Computed properties of Zr3GaC (Cmcm)

The starting structure is a calculated one from the Alexandria database (agm005840234).

The geometry is from r2SCAN (VASP, 520 eV cutoff) under symmetry constraints. Single-point runs followed with the hybrid HSE06 (VASP). Values from PBEsol (Quantum ESPRESSO) and the machine-learned potential MACE-MPA-0 follow a separate relaxation.

Computing times, on virtual CPUs of a shared Intel Xeon server
Method | k-points | One run
r2SCAN (VASP) | 9×9×3 | not given
r2SCAN (GPAW) | 9×9×3 | 6.6 min on 8 CPUs
PBEsol (Quantum ESPRESSO) | 9×9×3 | not given
TM (VASP) | 9×9×3 | not given
HSE06 (VASP) | 10×10×4 | not given
MACE-MPA-0 | n/a | under 1 s on 1 CPU
One run is the wall time to compute the 10-atom cell from scratch, at fixed geometry with those k-points, plus any analysis of its bands, orbitals and charges, which differs between methods. HSE06 (VASP) takes its exact exchange from every second k-point along each axis.

The formation energy's elemental references include diamond-cubic C. HSE06 tends to make a metal's bands too wide and its moments too large, so a GGA is often nearer to measurement. The density of states is a broadened average over interpolated bands, and can be 20% or more from the value at the Fermi level itself.

The crystal is orthorhombic (Cmcm). Its primitive cell in extended XYZ format, in Å:
10
Lattice="1.7103 -5.7665 0 1.7103 5.7665 0 0 0 9.0376" pbc="T T T"
C 0 0 0
C 0 0 4.519
Ga 1.71 2.863 2.259
Ga 1.71 -2.863 6.778
Zr 1.71 -5.191 2.259
Zr 1.71 5.191 6.778
Zr 1.71 -1.479 0.424
Zr 1.71 1.479 8.614
Zr 1.71 1.479 4.942
Zr 1.71 -1.479 4.095

At 0 K, MACE-MPA-0 finds no imaginary vibration in a supercell of 80 atoms.

Method | Formation energy (eV/atom) | Volume per atom (Å³) | Bulk modulus (GPa) | Density of states at E_F (states/eV per atom)
r2SCAN | −0.815 | 17.83 | n/a | 0.62
HSE06 | n/a | n/a | n/a | 0.48
PBEsol | −0.745 | 17.30 | n/a | 0.73
MACE-MPA-0 | −0.723 | 17.48 | 130 | n/a

It has no band gap in r2SCAN, and the states at the Fermi level are mainly Zr d. It has none in HSE06 either.